Relaxed structures: LaFeAl11

One point defect at a time was put into LaFeAl11: Al vacancy (next to 8 Al and 1 Fe); La-on-Al antisite (next to 8 Al and 1 Fe); Al interstitial. The perfect cell has 26 atoms. Its lattice was held, and the atoms relaxed.

A neutral Al vacancy (next to 8 Al and 1 Fe) in LaFeAl11 (P-1), 26-atom cell, relaxed in r2SCAN:
25
Lattice="2.5785 -6.2878 -0.0181 2.7239 0 6.7 -7.7355 -6.2878 0.0544" pbc="T T T"
Al -1.28 -3.129 0.018
La -5.145 -12.562 0.067
Al -6.414 -9.371 0.095
Al -3.874 -9.381 0.087
Al 0.004 -7.649 1.561
Al -5.208 -4.971 1.634
Al -0.017 -4.914 1.588
Al -2.495 -4.147 2.441
Al 0.349 -2.105 2.449
Al -5.017 -10.385 2.513
Al -2.373 -8.516 2.462
Al -3.854 -6.396 3.254
Fe -1.233 -6.304 3.333
Al 1.373 -6.285 3.343
Fe 3.905 -6.221 3.43
Al 2.57 -2.141 4.23
Al -2.542 -10.448 4.318
Al 0.023 -8.461 4.259
Al -0.043 -4.113 4.254
Al -2.44 -7.678 5.106
Al 2.723 -7.641 5.143
Al -2.48 -4.951 5.123
Al 2.738 -4.904 5.167
La 0.12 -6.285 6.697
Al -1.151 -3.166 6.707

A neutral Al vacancy (next to 8 Al and 1 Fe) in LaFeAl11 (P-1), 26-atom cell, relaxed in PBEsol:
25
Lattice="2.5802 -6.2747 -0.0179 2.7261 -0.0001 6.6941 -7.7402 -6.2745 0.0537" pbc="T T T"
La 2.567 -6.26 0.003
Al -1.28 -3.117 0.018
Al -6.416 -9.344 0.088
Al -3.873 -9.324 0.134
Al -0.004 -7.624 1.552
Al -5.226 -5.044 1.568
Al -0.02 -4.908 1.574
Al -2.496 -4.145 2.442
Al 0.385 -2.083 2.435
Al -5.001 -10.37 2.506
Al -2.379 -8.496 2.462
Al -3.85 -6.387 3.24
Fe -1.235 -6.285 3.338
Al 1.376 -6.271 3.334
Fe 3.906 -6.208 3.423
Al -0.053 -4.108 4.247
Al 2.574 -2.126 4.23
Al -2.539 -10.44 4.305
Al 0.019 -8.433 4.264
Al -2.437 -7.642 5.125
Al 2.722 -7.618 5.147
Al -2.492 -4.944 5.146
Al 2.741 -4.895 5.169
La 0.134 -6.267 6.689
Al -1.151 -3.17 6.711

A neutral La-on-Al antisite (next to 8 Al and 1 Fe) in LaFeAl11 (P-1), 26-atom cell, relaxed in r2SCAN:
26
Lattice="2.5785 -6.2878 -0.0181 2.7239 0 6.7 -7.7355 -6.2878 0.0544" pbc="T T T"
Al -1.416 -9.375 0.03
La 2.53 -6.28 0.003
Al -1.355 -3.134 0.054
La -4.439 -7.851 1.487
Al 0.09 -7.538 1.463
Al -2.761 -11.063 1.62
Al -0.035 -4.887 1.62
Al 0.229 -2.105 2.425
Al -2.393 -4.152 2.509
Al 2.426 -4.194 2.519
Al -1.816 -8.643 2.645
Fe -1.265 -6.301 3.331
Al 1.304 -6.298 3.393
Fe 3.845 -6.225 3.402
Al -4.002 -5.959 3.709
Al -3.127 -10.261 4.159
Al 0.212 -8.439 4.299
Al 0.035 -4.079 4.271
Al 2.459 -2.134 4.32
Al -2.482 -7.705 5.022
Al 2.699 -7.636 5.164
Al 2.613 -4.974 5.243
Al -2.156 -5.163 5.307
Al -1.275 -9.793 6.015
La 0.277 -6.17 6.706
Al 3.957 -3.124 6.674

A neutral La-on-Al antisite (next to 8 Al and 1 Fe) in LaFeAl11 (P-1), 26-atom cell, relaxed in PBEsol:
26
Lattice="2.5802 -6.2747 -0.0179 2.7261 -0.0001 6.6941 -7.7402 -6.2745 0.0537" pbc="T T T"
Al -1.425 -9.338 0.03
La 2.525 -6.284 -0.008
La -2.435 -6.156 0.023
Al -1.36 -3.133 0.045
La -4.476 -7.797 1.447
Al 0.091 -7.518 1.458
Al -2.757 -11.064 1.606
Al -0.041 -4.873 1.621
Al 0.246 -2.089 2.413
Al 2.459 -4.183 2.488
Al -2.42 -4.133 2.519
Al -1.872 -8.576 2.62
Fe -1.264 -6.276 3.345
Al 1.312 -6.279 3.385
Fe 3.855 -6.215 3.388
Al -3.98 -5.985 3.702
Al -3.085 -10.265 4.161
Al 0.169 -8.397 4.306
Al 0.023 -4.075 4.267
Al 2.485 -2.123 4.293
Al -2.475 -7.701 5.046
Al 2.707 -7.622 5.153
Al 2.628 -4.968 5.239
Al -2.155 -5.175 5.344
Al -1.275 -9.793 6.053
Al 3.955 -3.122 6.673

A neutral Al interstitial in LaFeAl11 (P-1), 26-atom cell, relaxed in r2SCAN:
27
Lattice="2.5785 -6.2878 -0.0181 2.7239 0 6.7 -7.7355 -6.2878 0.0544" pbc="T T T"
Al -1.251 -3.065 0.026
Al -3.833 -9.475 0.14
La -7.689 -6.286 0.149
Al 1.318 -3.233 0.173
Al -0.08 -7.588 1.518
Al -5.009 -4.997 1.645
Al -0.152 -4.946 1.588
Al -5.018 -7.617 1.697
Fe -2.374 -6.271 1.941
Al -2.613 -3.96 2.412
Al -4.872 -10.348 2.504
Al -2.507 -8.588 2.466
Al 0.244 -2.187 2.465
Al 1.552 -6.261 3.206
Fe -3.76 -12.529 3.41
Al -3.924 -6.302 3.707
Al -1.008 -6.347 3.726
Al 0.316 -8.592 4.314
Al 2.581 -2.208 4.343
Al -2.577 -10.384 4.391
Al 0.248 -3.984 4.351
Al 2.808 -7.593 5.145
Al 2.78 -4.909 5.175
Al -2.486 -7.788 5.349
Al -2.457 -4.876 5.309
La 0.134 -6.314 6.431
Al -1.1 -3.124 6.695

A neutral Al interstitial in LaFeAl11 (P-1), 26-atom cell, relaxed in PBEsol:
27
Lattice="2.5802 -6.2747 -0.0179 2.7261 -0.0001 6.6941 -7.7402 -6.2745 0.0537" pbc="T T T"
Al -1.248 -3.051 0.025
La -5.122 -12.545 0.13
Al -3.832 -9.447 0.139
Al 1.322 -3.237 0.178
Al -0.086 -7.565 1.498
Al -5.017 -4.992 1.625
Al -0.163 -4.94 1.57
Al -5.027 -7.593 1.678
Fe -2.361 -6.259 1.94
Al -2.62 -3.952 2.407
Al -4.861 -10.331 2.5
Al -2.512 -8.57 2.467
Al 0.25 -2.174 2.455
Al 1.557 -6.245 3.186
Fe -3.762 -12.502 3.399
Al -3.929 -6.286 3.702
Al -1.001 -6.334 3.734
Al 0.317 -8.58 4.319
Al 0.256 -3.978 4.344
Al 2.576 -2.196 4.337
Al -2.579 -10.364 4.397
Al 2.81 -7.565 5.15
Al 2.784 -4.91 5.182
Al -2.463 -4.891 5.338
Al -2.495 -7.753 5.371
La 0.14 -6.303 6.423
Al -1.095 -3.124 6.686
